Relaxed structures: NaLaZr2O6

Biaxial strain was applied to NaLaZr2O6 in the (001) plane. Positive strain is tensile. The atoms and the rest of the lattice relaxed, so that the only stress is the imposed one.

NaLaZr2O6 (I-42m), -3% biaxial strain in the (001) plane, relaxed in PBE (VASP):
{"group": "I-42m", "cell": {"a": 5.563, "c": 8.568}, "sites": [["La", "2a", 0, 0, 0], ["Na", "2b", 0, 0, 0.5], ["O", "4c", 0, 0.5, 0], ["O", "8i", 0.176, 0.176, 0.7684], ["Zr", "4d", 0, 0.5, 0.25]]}

NaLaZr2O6 (I-42m), -1.5% biaxial strain in the (001) plane, relaxed in PBE (VASP):
{"group": "I-42m", "cell": {"a": 5.649, "c": 8.471}, "sites": [["La", "2a", 0, 0, 0], ["Na", "2b", 0, 0, 0.5], ["O", "4c", 0, 0.5, 0], ["O", "8i", 0.1794, 0.1794, 0.7677], ["Zr", "4d", 0, 0.5, 0.25]]}

NaLaZr2O6 (I-42m), +1.5% biaxial strain in the (001) plane, relaxed in PBE (VASP):
{"group": "I-42m", "cell": {"a": 5.821, "c": 8.316}, "sites": [["La", "2a", 0, 0, 0], ["Na", "2b", 0, 0, 0.5], ["O", "4c", 0, 0.5, 0], ["O", "8i", 0.1855, 0.1855, 0.7677], ["Zr", "4d", 0, 0.5, 0.25]]}

NaLaZr2O6 (I-42m), +3% biaxial strain in the (001) plane, relaxed in PBE (VASP):
{"group": "I-42m", "cell": {"a": 5.907, "c": 8.252}, "sites": [["La", "2a", 0, 0, 0], ["Na", "2b", 0, 0, 0.5], ["O", "4c", 0, 0.5, 0], ["O", "8i", 0.1879, 0.1879, 0.768], ["Zr", "4d", 0, 0.5, 0.25]]}

NaLaZr2O6 (I-42m), +3% biaxial strain in the (001) plane, other dimensions held, relaxed in PBE (VASP):
{"group": "I-42m", "cell": {"a": 5.907, "c": 8.389}, "sites": [["La", "2a", 0, 0, 0], ["Na", "2b", 0, 0, 0.5], ["O", "4c", 0, 0.5, 0], ["O", "8i", 0.1881, 0.1881, 0.7699], ["Zr", "4d", 0, 0.5, 0.25]]}
